Relaxed structures from a DFT study of Re on Al's site in Al2O3 (R-3c)

They can include metastable forms and reference structures, such as a clean host or a free molecule. Learned potentials proposed many of the starting structures, and made any amorphous part.

A periodic cell (Al75O114Re, charge +2, atomic moments summing to 1.9 μB), relaxed in r2SCAN:
190
Lattice="7.1392 9.6176 4.3319 11.8987 -1.3739 -4.3319 -4.7595 10.9915 -4.3319" pbc="T T T"
O 7.92 8.116 -7.623
O 5.459 9.682 -7.62
O 8.044 11.036 -7.623
Re 7.137 9.617 -6.701
Al 7.139 6.755 -6.254
Al 9.623 11.044 -6.249
Al 4.663 11.054 -6.247
O 8.785 4.244 -5.421
O 6.208 5.468 -5.406
O 10.971 5.506 -5.421
O 4.037 6.756 -5.42
O 8.782 6.776 -5.431
O 6.42 8.305 -5.383
O 1.666 8.355 -5.421
O 11.17 8.359 -5.421
O 3.862 9.616 -5.432
O 8.636 9.647 -5.382
O 1.666 10.879 -5.421
O 6.363 10.9 -5.377
O 11.201 10.884 -5.405
O 4.012 12.501 -5.405
O 8.779 12.457 -5.432
O 6.214 13.736 -5.421
O 10.97 13.727 -5.421
O 8.784 14.988 -5.42
Al 7.141 4.104 -4.561
Al 11.901 4.142 -4.582
Al 0.019 8.231 -4.582
Al 2.365 12.373 -4.56
Al 11.915 12.374 -4.56
Al 9.5 16.476 -4.582
Al 4.711 8.228 -4.539
Al 9.557 8.207 -4.54
Al 7.151 12.416 -4.54
Al 11.859 1.437 -4.142
Al 4.756 5.484 -4.084
Al 9.515 5.482 -4.093
Al -2.306 9.618 -4.142
Al 2.372 9.628 -4.092
Al 11.912 9.618 -4.083
Al 4.753 13.749 -4.083
Al 9.534 13.74 -4.092
Al 11.865 17.79 -4.144
Al 7.139 9.62 -3.91
O 8.064 -0.008 -3.256
O 12.619 2.86 -3.258
O 10.441 4.118 -3.257
O 3.109 5.386 -3.251
O 7.867 5.382 -3.254
O 12.625 5.383 -3.255
O 0.732 6.983 -3.255
O 5.487 6.985 -3.254
O 10.244 6.972 -3.25
O -1.45 8.248 -3.258
O 12.82 8.241 -3.251
O 3.297 8.251 -3.25
O 0.728 9.508 -3.257
O 10.246 9.501 -3.253
O 3.109 11.105 -3.254
O 5.687 12.365 -3.252
O 10.444 12.364 -3.253
O -1.657 13.63 -3.257
O 7.879 13.628 -3.251
O 5.492 15.224 -3.251
O 10.253 15.224 -3.257
O 15.015 15.225 -3.258
O 8.064 16.484 -3.255
O 10.251 17.74 -3.258
O 10.239 1.238 -3.237
O 7.87 2.853 -3.249
O 5.684 4.119 -3.245
O 8.065 8.232 -3.243
O 5.476 9.508 -3.241
O -1.664 11.121 -3.238
O 7.878 11.112 -3.24
O 12.63 11.104 -3.244
O 0.918 12.366 -3.249
O 3.106 13.628 -3.244
O 12.633 13.63 -3.249
O 12.845 16.487 -3.24
Al 4.761 2.749 -2.411
Al 9.516 2.767 -2.405
Al 14.269 2.765 -2.418
Al -2.357 6.868 -2.418
Al 2.377 6.868 -2.408
Al 7.134 6.85 -2.394
Al 11.902 6.866 -2.408
Al 0.019 10.984 -2.405
Al 4.747 11.006 -2.392
Al 9.54 10.995 -2.392
Al 14.277 10.99 -2.411
Al 2.382 15.111 -2.411
Al 7.142 15.117 -2.408
Al 11.887 15.1 -2.405
Al 9.51 19.216 -2.418
Al 4.776 0 -1.94
Al 2.38 4.128 -1.932
Al 7.137 4.119 -1.92
Al 11.893 4.125 -1.932
Al 0.008 8.246 -1.932
Al 4.753 8.239 -1.902
Al 9.527 8.239 -1.903
Al 14.273 8.239 -1.932
Al 2.38 12.368 -1.919
Al 7.141 12.373 -1.902
Al 11.904 12.364 -1.919
Al 16.651 12.377 -1.941
Al -0.005 16.472 -1.941
Al 4.767 16.483 -1.933
Al 9.52 16.479 -1.932
O 4.047 1.482 -1.09
O 1.449 2.749 -1.087
O 6.216 2.75 -1.081
O -0.738 4.021 -1.091
O 4.026 4.006 -1.082
O 8.791 4.015 -1.085
O 1.648 5.609 -1.089
O 6.409 5.606 -1.084
O 11.169 5.606 -1.089
O 15.924 5.591 -1.092
O 3.835 6.867 -1.085
O 8.596 6.868 -1.083
O 13.357 6.864 -1.089
O 1.652 8.133 -1.088
O 6.412 8.134 -1.087
O 11.175 8.13 -1.085
O 15.933 8.122 -1.087
O 4.032 9.731 -1.081
O 8.789 9.728 -1.087
O 13.556 9.726 -1.082
O 1.463 10.988 -1.084
O 6.22 10.989 -1.087
O 10.98 10.989 -1.084
O 15.731 11.005 -1.09
O 4.032 12.255 -1.084
O 8.793 12.252 -1.081
O 13.549 12.25 -1.081
O 11.168 13.848 -1.084
O 1.655 13.85 -1.081
O 6.412 13.854 -1.085
O 3.838 15.118 -1.083
O 8.6 15.111 -1.088
O 1.643 16.363 -1.09
O 6.416 16.377 -1.089
O 4.039 17.977 -1.09
O 6.234 19.237 -1.091
Al 2.416 1.39 -0.29
Al 16.623 9.639 -0.29
Al 2.381 17.821 -0.29
Al 4.757 5.493 -0.247
Al 9.521 5.497 -0.243
Al 2.381 9.615 -0.243
Al 7.14 9.617 -0.239
Al 11.903 9.614 -0.247
Al 4.761 13.742 -0.247
Al 9.519 13.739 -0.242
Al 4.77 2.757 0.235
Al 2.378 6.87 0.235
Al 7.141 6.865 0.243
Al 11.9 6.866 0.235
Al 4.757 10.991 0.243
Al 9.523 10.993 0.244
Al 14.265 10.995 0.236
Al 2.384 15.098 0.235
Al 7.143 15.114 0.235
O 5.488 4.232 1.081
O 3.299 5.496 1.077
O 8.063 5.496 1.084
O 5.489 6.756 1.08
O 10.251 6.757 1.077
O 3.108 8.353 1.078
O 7.868 8.355 1.084
O 12.63 8.351 1.077
O 5.684 9.618 1.084
O 10.443 9.617 1.08
O 3.11 10.878 1.086
O 7.869 10.877 1.085
O 12.629 10.878 1.082
O 5.488 12.476 1.081
O 10.248 12.476 1.086
O 3.304 13.739 1.081
O 8.062 13.741 1.078
O 5.492 15.002 1.077
Al 4.757 8.241 1.899
Al 9.524 8.24 1.9
Al 7.14 12.369 1.899
Al 7.14 9.616 2.397
O 6.224 8.233 3.256
O 8.795 9.514 3.258
O 6.4 11.1 3.259

A periodic cell (Al75O114Re, atomic moments summing to 1.9 μB), relaxed in r2SCAN:
190
Lattice="7.1392 9.6176 4.3319 11.8987 -1.3739 -4.3319 -4.7595 10.9915 -4.3319" pbc="T T T"
O 7.954 7.972 -7.642
O 5.342 9.733 -7.634
O 8.155 11.128 -7.634
Re 7.123 9.601 -6.708
Al 7.146 6.834 -6.265
Al 4.721 11.015 -6.252
Al 9.552 11.021 -6.276
O 8.791 4.231 -5.413
O 6.212 5.478 -5.416
O 10.977 5.499 -5.418
O 4.022 6.753 -5.41
O 8.795 6.759 -5.413
O 1.654 8.354 -5.417
O 11.173 8.353 -5.412
O 3.838 9.614 -5.412
O 1.65 10.882 -5.414
O 11.181 10.884 -5.415
O 4.017 12.494 -5.411
O 8.79 12.483 -5.412
O 10.979 13.742 -5.413
O 6.216 13.754 -5.41
O 8.787 15.003 -5.416
O 6.392 8.249 -5.307
O 8.659 9.645 -5.349
O 6.339 10.947 -5.317
Al 7.14 4.119 -4.573
Al 11.899 4.133 -4.576
Al 0.008 8.237 -4.576
Al 2.375 12.369 -4.569
Al 11.9 12.368 -4.571
Al 9.508 16.483 -4.575
Al 4.728 8.229 -4.541
Al 9.538 8.227 -4.549
Al 7.143 12.401 -4.549
Al 11.894 1.408 -4.104
Al 4.76 5.491 -4.088
Al 9.516 5.491 -4.094
Al -2.345 9.612 -4.116
Al 2.376 9.624 -4.092
Al 11.9 9.62 -4.091
Al 4.756 13.745 -4.088
Al 9.526 13.74 -4.093
Al 11.872 17.828 -4.119
Al 7.123 9.622 -4.015
O 7.867 2.864 -3.251
O 12.629 2.885 -3.256
O 10.438 4.126 -3.251
O 12.626 5.394 -3.252
O 0.736 6.978 -3.252
O -1.439 8.232 -3.258
O 0.732 9.508 -3.251
O 0.927 12.366 -3.25
O 12.624 13.623 -3.251
O 5.492 15.226 -3.25
O 10.249 15.223 -3.251
O 8.057 16.485 -3.252
O 10.233 17.741 -3.257
O 8.028 0.022 -3.242
O 10.245 1.263 -3.241
O 5.683 4.12 -3.249
O 3.108 5.387 -3.249
O 7.865 5.388 -3.25
O 5.47 6.969 -3.22
O 10.245 6.977 -3.245
O 3.293 8.248 -3.242
O 8.064 8.245 -3.228
O 12.818 8.245 -3.249
O 5.475 9.504 -3.218
O 10.257 9.502 -3.234
O -1.644 11.107 -3.247
O 3.111 11.105 -3.248
O 7.868 11.111 -3.227
O 12.627 11.103 -3.249
O 5.678 12.386 -3.223
O 10.439 12.363 -3.248
O 3.107 13.629 -3.248
O 7.875 13.632 -3.245
O -1.607 13.655 -3.245
O 15.006 15.169 -3.244
O 12.822 16.486 -3.245
Al 4.759 2.752 -2.408
Al 9.518 2.756 -2.406
Al 14.279 2.757 -2.412
Al -2.375 6.866 -2.414
Al 2.378 6.869 -2.405
Al 7.133 6.866 -2.399
Al 11.897 6.872 -2.406
Al 0.004 10.991 -2.408
Al 4.755 11.001 -2.394
Al 9.524 10.992 -2.398
Al 14.275 10.989 -2.407
Al 2.384 15.113 -2.408
Al 7.14 15.114 -2.405
Al 11.898 15.11 -2.405
Al 9.514 19.233 -2.411
Al 4.761 0.003 -1.928
Al 2.384 4.131 -1.934
Al 7.139 4.125 -1.925
Al 11.898 4.128 -1.931
Al 0.002 8.244 -1.932
Al 4.755 8.244 -1.906
Al 9.519 8.244 -1.912
Al 14.27 8.243 -1.933
Al 2.38 12.366 -1.924
Al 7.139 12.368 -1.91
Al 11.897 12.365 -1.925
Al 16.657 12.367 -1.928
Al 0.001 16.485 -1.929
Al 4.766 16.478 -1.937
Al 9.517 16.485 -1.93
O 4.04 1.491 -1.087
O 1.465 2.768 -1.111
O 6.218 2.752 -1.082
O -0.731 4.019 -1.085
O 4.035 4.018 -1.089
O 8.789 4.016 -1.084
O 1.651 5.613 -1.086
O 6.411 5.607 -1.08
O 11.169 5.609 -1.088
O 15.921 5.602 -1.089
O 3.833 6.872 -1.078
O 8.596 6.869 -1.079
O 13.352 6.869 -1.087
O 1.649 8.135 -1.086
O 6.409 8.134 -1.074
O 11.17 8.133 -1.082
O 15.912 8.129 -1.107
O 4.027 9.732 -1.074
O 8.79 9.73 -1.076
O 13.544 9.73 -1.086
O 1.459 10.992 -1.084
O 6.217 10.992 -1.074
O 10.977 10.992 -1.081
O 15.729 10.997 -1.085
O 4.028 12.254 -1.078
O 8.792 12.255 -1.077
O 13.546 12.252 -1.083
O 1.651 13.848 -1.082
O 11.168 13.848 -1.084
O 6.413 13.853 -1.079
O 3.841 15.105 -1.089
O 8.599 15.113 -1.087
O 1.651 16.366 -1.087
O 6.415 16.373 -1.088
O 4.047 17.954 -1.119
O 6.228 19.232 -1.089
Al 2.392 1.397 -0.258
Al 16.633 9.622 -0.259
Al 2.401 17.833 -0.258
Al 4.76 5.499 -0.241
Al 9.521 5.496 -0.244
Al 2.376 9.618 -0.241
Al 7.139 9.619 -0.23
Al 11.897 9.618 -0.241
Al 4.762 13.738 -0.241
Al 9.519 13.742 -0.242
Al 4.775 2.757 0.238
Al 2.378 6.872 0.239
Al 7.141 6.868 0.245
Al 11.899 6.869 0.237
Al 4.757 10.992 0.247
Al 9.52 10.994 0.245
Al 14.266 11 0.241
Al 2.379 15.093 0.239
Al 7.141 15.114 0.238
O 5.497 4.241 1.08
O 3.303 5.502 1.081
O 8.063 5.491 1.076
O 5.489 6.762 1.084
O 10.253 6.756 1.071
O 3.104 8.355 1.076
O 7.867 8.355 1.085
O 12.625 8.355 1.081
O 5.681 9.62 1.087
O 10.439 9.616 1.083
O 3.103 10.881 1.081
O 7.87 10.88 1.087
O 12.62 10.883 1.081
O 5.491 12.475 1.086
O 10.252 12.48 1.078
O 3.304 13.727 1.081
O 8.062 13.744 1.074
O 5.492 14.998 1.081
Al 4.755 8.247 1.917
Al 9.52 8.235 1.916
Al 7.146 12.369 1.922
Al 7.141 9.617 2.417
O 6.217 8.237 3.256
O 8.796 9.505 3.252
O 6.409 11.106 3.258

A periodic cell (Al75O114Re, charge -2), relaxed in r2SCAN:
190
Lattice="7.1392 9.6176 4.3319 11.8987 -1.3739 -4.3319 -4.7595 10.9915 -4.3319" pbc="T T T"
O 7.96 7.944 -7.672
O 5.283 9.751 -7.673
O 8.182 11.17 -7.677
Re 7.146 9.62 -6.58
Al 7.141 6.958 -6.269
Al 9.438 10.947 -6.268
Al 4.835 10.952 -6.269
O 8.794 4.225 -5.406
O 6.214 5.487 -5.421
O 10.983 5.492 -5.415
O 4.003 6.746 -5.394
O 8.805 6.749 -5.406
O 11.2 8.34 -5.393
O 1.646 8.358 -5.414
O 3.824 9.614 -5.406
O 1.643 10.887 -5.407
O 11.184 10.884 -5.42
O 4.024 12.491 -5.421
O 8.793 12.496 -5.406
O 10.986 13.749 -5.407
O 6.22 13.777 -5.394
O 8.795 15.011 -5.414
O 6.337 8.165 -5.206
O 8.804 9.646 -5.201
O 6.281 11.047 -5.206
Al 7.136 4.135 -4.581
Al 11.9 4.127 -4.569
Al 0.004 8.248 -4.569
Al 2.393 12.368 -4.581
Al 11.894 12.358 -4.581
Al 9.52 16.489 -4.569
Al 4.714 8.234 -4.528
Al 9.557 8.207 -4.527
Al 7.153 12.416 -4.529
Al 11.885 1.384 -4.089
Al 4.766 5.499 -4.09
Al 9.514 5.487 -4.095
Al -2.367 9.632 -4.087
Al 2.376 9.632 -4.094
Al 7.142 9.619 -4.113
Al 11.897 9.625 -4.09
Al 4.759 13.739 -4.09
Al 9.533 13.742 -4.095
Al 11.905 17.85 -4.087
O 10.238 1.283 -3.255
O 7.864 2.876 -3.25
O 12.627 2.891 -3.254
O -1.431 8.236 -3.254
O -1.63 11.108 -3.254
O 0.939 12.368 -3.251
O 12.62 13.619 -3.251
O -1.585 13.668 -3.252
O 12.814 16.473 -3.254
O 10.228 17.737 -3.253
O 8.001 0.041 -3.248
O 5.681 4.123 -3.248
O 10.436 4.126 -3.244
O 3.107 5.388 -3.246
O 7.864 5.393 -3.244
O 12.629 5.397 -3.248
O 5.446 6.947 -3.171
O 0.739 6.98 -3.248
O 10.255 6.964 -3.237
O 8.076 8.242 -3.199
O 12.824 8.243 -3.246
O 3.284 8.252 -3.236
O 0.734 9.515 -3.244
O 5.481 9.5 -3.202
O 10.306 9.488 -3.168
O 3.119 11.109 -3.245
O 7.867 11.119 -3.203
O 12.633 11.106 -3.248
O 5.673 12.427 -3.171
O 10.44 12.36 -3.245
O 3.109 13.635 -3.248
O 7.884 13.645 -3.236
O 5.493 15.231 -3.246
O 10.253 15.222 -3.245
O 15.007 15.154 -3.249
O 8.055 16.486 -3.248
Al 9.516 2.738 -2.397
Al 14.283 2.729 -2.413
Al 4.759 2.756 -2.403
Al -2.397 6.881 -2.412
Al 2.381 6.874 -2.399
Al 7.131 6.879 -2.402
Al 11.9 6.872 -2.398
Al -0.007 11.008 -2.397
Al 4.773 11 -2.404
Al 9.52 10.982 -2.404
Al 14.277 10.991 -2.403
Al 2.387 15.116 -2.403
Al 7.142 15.117 -2.399
Al 11.914 15.118 -2.397
Al 9.537 19.251 -2.411
Al 4.761 0.005 -1.923
Al 2.389 4.138 -1.936
Al 7.142 4.129 -1.928
Al 11.903 4.127 -1.927
Al 0.003 8.244 -1.928
Al 14.267 8.247 -1.935
Al 4.766 8.25 -1.904
Al 9.516 8.251 -1.903
Al 2.385 12.366 -1.928
Al 7.141 12.363 -1.904
Al 11.896 12.367 -1.929
Al 16.659 12.367 -1.923
Al 0.003 16.49 -1.923
Al 4.768 16.479 -1.935
Al 9.518 16.492 -1.927
O 4.039 1.498 -1.089
O 1.473 2.784 -1.135
O 6.222 2.755 -1.082
O -0.729 4.023 -1.084
O 4.044 4.028 -1.094
O 8.788 4.021 -1.081
O 1.653 5.616 -1.084
O 6.418 5.608 -1.07
O 11.175 5.61 -1.083
O 15.925 5.604 -1.084
O 3.831 6.877 -1.067
O 8.602 6.869 -1.067
O 13.354 6.87 -1.083
O 1.651 8.133 -1.083
O 6.413 8.133 -1.056
O 11.173 8.126 -1.066
O 15.897 8.131 -1.132
O 4.028 9.732 -1.067
O 8.793 9.734 -1.057
O 13.535 9.735 -1.092
O 1.468 10.995 -1.082
O 6.216 10.995 -1.057
O 10.978 11.002 -1.069
O 15.728 10.995 -1.089
O 4.027 12.254 -1.07
O 8.794 12.262 -1.068
O 13.547 12.258 -1.082
O 1.654 13.85 -1.082
O 11.168 13.847 -1.082
O 6.42 13.86 -1.067
O 3.846 15.101 -1.093
O 8.598 15.119 -1.083
O 1.657 16.37 -1.088
O 6.417 16.377 -1.083
O 4.053 17.949 -1.133
O 6.228 19.237 -1.084
Al 2.386 1.415 -0.245
Al 4.764 5.503 -0.236
Al 9.525 5.497 -0.24
Al 2.377 9.619 -0.24
Al 7.141 9.621 -0.215
Al 11.897 9.621 -0.236
Al 16.627 9.607 -0.244
Al 4.763 13.739 -0.236
Al 9.521 13.747 -0.241
Al 2.411 17.843 -0.244
Al 4.78 2.756 0.244
Al 2.381 6.87 0.244
Al 7.144 6.872 0.25
Al 11.904 6.874 0.244
Al 4.759 10.993 0.249
Al 9.521 10.998 0.248
Al 14.268 11.008 0.245
Al 2.376 15.098 0.245
Al 7.139 15.119 0.244
O 5.503 4.244 1.082
O 3.304 5.498 1.087
O 8.066 5.491 1.078
O 5.488 6.764 1.088
O 10.259 6.759 1.075
O 3.104 8.352 1.075
O 7.869 8.358 1.092
O 12.631 8.36 1.087
O 5.683 9.623 1.092
O 10.443 9.618 1.087
O 3.102 10.885 1.078
O 7.872 10.883 1.091
O 12.617 10.89 1.082
O 5.493 12.482 1.087
O 10.256 12.487 1.077
O 3.304 13.728 1.082
O 8.061 13.752 1.073
O 5.489 15.005 1.087
Al 9.518 8.238 1.933
Al 4.755 8.254 1.934
Al 7.151 12.372 1.932
Al 7.142 9.621 2.45
O 6.213 8.233 3.245
O 8.808 9.511 3.245
O 6.403 11.12 3.244

A periodic cell (Al75O114Re, charge -1, atomic moments summing to 1 μB), relaxed in r2SCAN:
190
Lattice="7.1392 9.6176 4.3319 11.8987 -1.3739 -4.3319 -4.7595 10.9915 -4.3319" pbc="T T T"
O 7.957 7.96 -7.648
O 5.314 9.755 -7.632
O 8.179 11.155 -7.643
Re 7.149 9.591 -6.636
Al 7.145 6.882 -6.254
Al 4.745 10.997 -6.267
Al 9.52 10.995 -6.277
O 8.794 4.228 -5.408
O 6.213 5.478 -5.416
O 10.981 5.494 -5.414
O 4.006 6.743 -5.401
O 8.803 6.754 -5.407
O 11.192 8.347 -5.402
O 1.645 8.354 -5.414
O 3.823 9.615 -5.406
O 1.642 10.883 -5.407
O 11.19 10.887 -5.418
O 4.016 12.493 -5.416
O 8.793 12.489 -5.41
O 10.982 13.747 -5.407
O 6.216 13.763 -5.405
O 8.792 15.008 -5.414
O 6.35 8.184 -5.253
O 8.763 9.66 -5.279
O 6.305 10.992 -5.298
Al 7.138 4.124 -4.574
Al 11.901 4.127 -4.57
Al 0.004 8.24 -4.569
Al 2.38 12.369 -4.571
Al 11.9 12.365 -4.574
Al 9.516 16.487 -4.569
Al 4.713 8.225 -4.538
Al 9.553 8.224 -4.539
Al 7.142 12.401 -4.547
Al 11.892 1.389 -4.089
Al 4.76 5.489 -4.088
Al 9.515 5.493 -4.092
Al -2.354 9.62 -4.102
Al 2.375 9.626 -4.091
Al 7.128 9.604 -4.097
Al 11.905 9.623 -4.09
Al 4.755 13.743 -4.09
Al 9.525 13.738 -4.093
Al 11.888 17.852 -4.091
O 10.236 1.279 -3.251
O 12.627 2.886 -3.252
O -1.436 8.235 -3.253
O -1.631 11.107 -3.253
O 10.229 17.739 -3.251
O 8.011 0.031 -3.242
O 7.864 2.87 -3.249
O 5.68 4.119 -3.246
O 10.439 4.128 -3.247
O 3.105 5.384 -3.247
O 7.864 5.391 -3.247
O 12.629 5.395 -3.248
O 0.736 6.977 -3.248
O 5.456 6.954 -3.197
O 10.254 6.971 -3.239
O 3.286 8.246 -3.238
O 8.073 8.244 -3.223
O 12.824 8.243 -3.247
O 0.733 9.508 -3.245
O 5.479 9.499 -3.221
O 10.282 9.496 -3.207
O 3.114 11.106 -3.245
O 7.86 11.107 -3.231
O 12.632 11.104 -3.246
O 0.934 12.367 -3.248
O 5.675 12.396 -3.212
O 10.439 12.359 -3.248
O 3.108 13.633 -3.246
O 7.875 13.636 -3.242
O 12.622 13.622 -3.248
O -1.593 13.663 -3.244
O 5.491 15.227 -3.249
O 10.248 15.221 -3.247
O 15.007 15.167 -3.242
O 8.054 16.483 -3.249
O 12.819 16.484 -3.243
Al 14.281 2.746 -2.41
Al 4.757 2.752 -2.403
Al 9.516 2.753 -2.402
Al -2.383 6.872 -2.411
Al 2.379 6.868 -2.399
Al 7.132 6.875 -2.403
Al 11.902 6.873 -2.401
Al 0.004 10.997 -2.4
Al 4.764 10.995 -2.401
Al 9.515 10.985 -2.407
Al 14.278 10.99 -2.402
Al 2.384 15.116 -2.401
Al 7.138 15.113 -2.402
Al 11.903 15.113 -2.399
Al 9.519 19.238 -2.408
Al 4.758 0.005 -1.925
Al 2.385 4.134 -1.933
Al 7.138 4.127 -1.925
Al 11.902 4.128 -1.927
Al 0.003 8.242 -1.926
Al 4.762 8.244 -1.907
Al 9.518 8.247 -1.91
Al 14.27 8.243 -1.93
Al 2.385 12.366 -1.924
Al 7.138 12.361 -1.914
Al 11.896 12.363 -1.925
Al 16.658 12.364 -1.924
Al 0.005 16.489 -1.923
Al 4.769 16.478 -1.934
Al 9.513 16.485 -1.928
O 4.035 1.494 -1.085
O 1.468 2.777 -1.119
O 6.22 2.753 -1.08
O -0.73 4.019 -1.082
O 4.037 4.022 -1.088
O 8.788 4.021 -1.083
O 1.651 5.614 -1.082
O 6.415 5.609 -1.074
O 11.173 5.61 -1.084
O 15.926 5.604 -1.08
O 3.832 6.873 -1.071
O 8.6 6.87 -1.075
O 13.354 6.868 -1.082
O 1.651 8.132 -1.081
O 6.413 8.132 -1.067
O 11.172 8.129 -1.075
O 15.906 8.129 -1.111
O 4.029 9.728 -1.072
O 8.79 9.732 -1.07
O 13.541 9.73 -1.087
O 1.468 10.991 -1.081
O 6.216 10.991 -1.069
O 10.975 10.994 -1.077
O 15.731 10.993 -1.082
O 4.031 12.252 -1.075
O 8.789 12.255 -1.078
O 13.546 12.255 -1.081
O 1.655 13.85 -1.08
O 11.163 13.844 -1.082
O 6.414 13.853 -1.076
O 3.844 15.106 -1.087
O 8.594 15.113 -1.085
O 1.655 16.372 -1.081
O 6.416 16.373 -1.083
O 4.052 17.952 -1.121
O 6.228 19.234 -1.085
Al 2.384 1.405 -0.25
Al 4.762 5.5 -0.237
Al 9.523 5.499 -0.241
Al 2.381 9.616 -0.239
Al 7.14 9.619 -0.225
Al 11.896 9.619 -0.239
Al 16.64 9.612 -0.247
Al 4.763 13.738 -0.237
Al 9.515 13.74 -0.242
Al 2.406 17.845 -0.247
Al 4.779 2.758 0.242
Al 2.382 6.87 0.244
Al 7.144 6.87 0.248
Al 11.901 6.872 0.242
Al 4.759 10.99 0.248
Al 9.518 10.995 0.245
Al 14.265 11.004 0.242
Al 2.379 15.097 0.244
Al 7.138 15.113 0.242
O 5.499 4.243 1.084
O 3.305 5.499 1.088
O 8.066 5.491 1.081
O 5.49 6.763 1.089
O 10.256 6.757 1.075
O 3.105 8.352 1.081
O 7.867 8.357 1.09
O 12.626 8.357 1.086
O 5.684 9.621 1.093
O 10.44 9.617 1.086
O 3.105 10.882 1.083
O 7.869 10.879 1.09
O 12.618 10.886 1.082
O 5.492 12.476 1.088
O 10.251 12.482 1.079
O 3.304 13.729 1.084
O 8.059 13.747 1.076
O 5.49 15 1.087
Al 4.757 8.25 1.93
Al 9.518 8.237 1.924
Al 7.148 12.369 1.929
Al 7.142 9.619 2.441
O 6.213 8.239 3.257
O 8.804 9.505 3.252
O 6.412 11.114 3.255
